Crystal record: PbHfSi3O9 (P-6c2)

PbHfSi3O9 was derived from BaHfSi3O9 (P-6c2) by replacing Ba by Pb.

VASP relaxed the cell in r2SCAN, with PBE PAW potentials (O, Si, Hf_pv, Pb_d), a 520 eV cutoff, Gaussian smearing of 0.02 eV. That geometry also served for the hybrid HSE06@PBE (GPAW). A copy was also relaxed with PBEsol (Quantum ESPRESSO) and the machine-learned potential MACE-MPA-0.

Computing times, on virtual CPUs of a shared AMD EPYC server
Method | k-points | One run
r2SCAN (VASP) | 4×4×2 | not given
PBEsol (Quantum ESPRESSO) | 4×4×2 | 2.9 min on 8 CPUs
SCAN (VASP) | 4×4×2 | not given
HSE06@PBE (GPAW) | 2×2×1 | not given
MACE-MPA-0 | n/a | under 1 s on 1 CPU
One run is the wall time to compute the 28-atom cell from scratch, at fixed geometry with those k-points, plus any analysis of its bands, orbitals and charges, which differs between methods.

Spin-orbit coupling is left out of the properties listed below, though the crystal holds Pb.

Property | r2SCAN | HSE06@PBE | PBEsol | MACE-MPA-0
Band gap (eV) | 4.09 | 5.05 | 3.72 | n/a
Formation energy (eV/atom) | −3.015 | n/a | −2.820 | −2.920
Volume per atom (Å³) | 13.65 | n/a | 13.65 | 14.16
Bulk modulus (GPa) | n/a | n/a | n/a | 99
Harmonic-mean electron mass (m_e) | 1.556 | n/a | 1.588 | n/a
Harmonic-mean hole mass (m_e) | 1.15 | n/a | 1.12 | n/a

In r2SCAN the gap is indirect; the valence edge is mainly O p; the conduction edge is mainly Pb p and O p.

At 0 K, MACE-MPA-0 finds no imaginary vibration at the zone centre.

{"space_group": "P-6c2 (No. 188)", "abc_angstrom": [6.632, 6.632, 10.036], "angles": [90, 90, 120], "sites": [["O", "6k", 0.0863, 0.4618, 0.25], ["O", "12l", 0.2697, 0.2444, 0.1156], ["Si", "6k", 0.2856, 0.3858, 0.25], ["Pb", "2e", 0.6667, 0.3333, 0], ["Hf", "2a", 0, 0, 0]]}

Hf has 6 O at 2.07 Å; Si has 4 O at 1.62 to 1.63 Å; Pb has 6 O at 2.66 Å.